Relaxed structures from a DFT study of Mn on Ga's site in Ga2O3 (C2/m)

They can include metastable forms and reference structures, such as a clean host or a free molecule. Learned potentials proposed many of the starting structures, and made any amorphous part.

A periodic cell (Ga31MnO48, charge +2, net moment 2 μB), relaxed in DD-RSH-CAM:
80
Lattice="7.5168 1.5199 -5.6385 -6.1282 7.5993 -0.0024 4.7396 7.5993 5.6432" pbc="T T T"
O 3.442 6.118 -5.259
Ga 5.316 3.049 -4.622
Ga 5.311 6.052 -4.604
O 7.22 3.039 -4.279
O 1.074 7.607 -4.233
Ga 8.194 4.562 -3.987
Ga 2.068 6.088 -3.99
Ga 2.055 9.124 -3.955
O 4.988 1.516 -3.457
O 5.083 7.699 -3.49
O 4.996 4.571 -3.44
O 2.527 3.045 -2.197
O 2.469 6.111 -2.195
O 8.609 7.612 -2.232
O 2.456 9.1 -2.176
O 2.506 12.145 -2.214
Ga 5.43 4.586 -1.659
Ga -0.799 5.973 -1.703
Ga 5.502 7.625 -1.668
Ga -0.806 9.222 -1.702
Ga 5.447 10.63 -1.657
O 0.266 4.552 -1.361
O 6.424 6.088 -1.397
O 6.446 9.139 -1.378
O 0.25 10.645 -1.36
O 6.413 12.154 -1.394
O 0.215 7.6 -1.345
Ga 2.155 1.539 -1.062
Ga 8.329 6.077 -1.062
Ga 2.195 4.572 -1.046
Ga 2.357 7.602 -1
Ga 8.34 9.121 -1.049
Ga 2.186 10.643 -1.034
O 4.076 4.558 -0.373
O -2.059 6.154 -0.358
O 4.157 7.601 -0.38
O -2.065 9.048 -0.356
O 10.208 9.117 -0.379
O 4.085 10.625 -0.393
O 4.075 13.676 -0.379
O 2.053 3.024 0.376
O 2.055 6.106 0.358
O 8.169 7.593 0.36
O 2.055 9.085 0.365
O 8.182 10.656 0.359
O 2.047 12.137 0.359
O -4.034 7.6 0.453
Mn -2.207 7.601 0.967
Ga -2.203 10.669 1.044
Ga 3.939 12.148 1.014
Ga 3.917 15.198 1
Ga 3.958 6.069 1.066
Ga 3.962 9.13 1.061
O -0.309 7.599 1.175
O -0.3 4.564 1.337
O 5.859 6.068 1.371
O 5.864 9.125 1.373
O -0.298 10.634 1.35
O 5.848 12.163 1.356
Ga 0.686 6.074 1.631
Ga 0.687 9.121 1.634
Ga 6.827 7.596 1.664
Ga 6.835 10.648 1.653
Ga 0.704 12.147 1.653
O -2.442 9.023 2.146
O 3.61 4.551 2.207
O 3.644 7.595 2.189
O 3.628 10.644 2.192
O 3.61 13.684 2.183
O 1.11 9.105 3.406
O 1.144 12.159 3.44
O 1.092 15.195 3.466
Ga 4.038 7.59 3.971
Ga 4.043 10.617 3.97
Ga -2.089 12.15 3.983
O 5.014 9.106 4.296
O -1.12 13.672 4.305
Ga 0.808 10.621 4.576
Ga 0.766 13.657 4.581
O 2.689 10.655 5.256
